Relaxed structures: Bi2OSe2

One point defect at a time was put into a sheet of Bi2OSe2: Bi vacancy (4-fold site); Se vacancy (1-fold site); Se vacancy (4-fold site). The perfect cell has 20 atoms. Its lattice was held, and the atoms relaxed.

A neutral Bi vacancy (4-fold site) in a sheet of Bi2OSe2, 20-atom cell, spin-polarized, relaxed in PBE:
19
Lattice="-4.0513 4.0513 0 -4.0513 -4.0513 0 0 0 24.3583" pbc="T T F"
Se -3.505 -2.178 4.948
Se -3.719 1.713 5.492
Bi -6.063 -0.043 6.228
Bi -2.209 -0.329 6.481
Se -3.806 -1.055 8.615
Se -6.768 0.873 8.755
Bi -3.92 2.091 11.373
O -6.052 -1.958 12.433
O -7.969 -0.044 12.436
O -3.919 0.18 12.444
O -5.834 2.093 12.438
Bi -5.943 0.065 13.486
Bi -1.889 0.069 13.485
Se -3.916 -1.957 15.299
Se -3.918 2.093 15.437
Bi -3.921 -1.948 17.912
Bi -3.921 2.103 18.03
Se -5.952 0.088 18.72
Se -1.898 0.086 18.72

A neutral Se vacancy (4-fold site) in a sheet of Bi2OSe2, 20-atom cell, relaxed in PBE:
19
Lattice="-4.0513 4.0513 0 -4.0513 -4.0513 0 0 0 24.3583" pbc="T T F"
Se -3.265 1.987 5.863
Bi -1.58 -0.04 6.792
Bi -6.562 0.395 6.797
Se -6.17 -0.016 9.387
Se -2.023 -0.024 9.421
Bi -4.11 -2.121 10.942
Bi -4.131 2.025 10.93
O -2.081 -2.051 12.188
O -4.108 -0.01 12.187
O -0.053 -0.027 12.193
O -2.075 2.005 12.179
Bi -6.101 -0.035 13.438
Bi -2.121 -0.022 13.437
Se -4.103 -2.048 14.957
Se -4.105 2.006 14.958
Bi -4.095 -2.026 17.624
Bi -4.093 2.015 17.625
Se -6.114 0.002 18.359
Se -2.064 0.002 18.358
